Computed properties of W2TaN3 (Immm)

This crystal was derived from Nb2VN3 (Immm; itself made from NbN by substitution) by replacing Nb by W, then replacing V by Ta.

PBEsol: plane-wave DFT (VASP), gave the structure
SevenNet-0: machine-learned potential, relaxed for itself

Computing times, on virtual CPUs of a shared server
Method | k-points | One run
PBEsol (VASP) | 7×7×7 | 2.7 min on 4 CPUs
r2SCAN (VASP) | 7×7×7 | 3.1 min on 6 CPUs
SevenNet-0 | n/a | under 1 s on 1 CPU
One run is the wall time to compute the 12-atom cell from scratch, at fixed geometry with those k-points, plus any analysis of its bands, orbitals and charges, which differs between methods.

A machine-learned potential finds that this structure, once disturbed, distorts and gains at least 286 meV per atom. The density of states is a broadened average over interpolated bands, and can be 20% or more from the value at the Fermi level itself.

The crystal is orthorhombic (Immm). Its 12-atom cell in POSCAR format:
W2TaN3
1.0
2.7918 -4.2784 0
2.792 4.2783 0
1.3959 -2.1392 5.1194
N Ta W
6 2 4
Direct
0 0 0
0.3279 0 0.3441
0.6721 0 0.6559
0.5 0.5 0
0.8279 0.5 0.3441
0.1721 0.5 0.6559
0.75 0.25 0
0.25 0.75 0
0.9148 0.75 0.6705
0.0852 0.25 0.3295
0.4148 0.25 0.6705
0.5852 0.75 0.3295

Property | PBEsol | SevenNet-0
Formation energy (eV/atom) | −0.328 | −0.375
Volume per atom (Å³) | 10.19 | 10.46
Density of states within 0.4 eV of E_F (states/eV per atom) | 0.47 | n/a

It has no band gap in PBEsol, and the states at the Fermi level are mainly W d.

At 0 K, SevenNet-0 finds it unstable, with imaginary vibration at the zone centre (down to 304i cm⁻¹).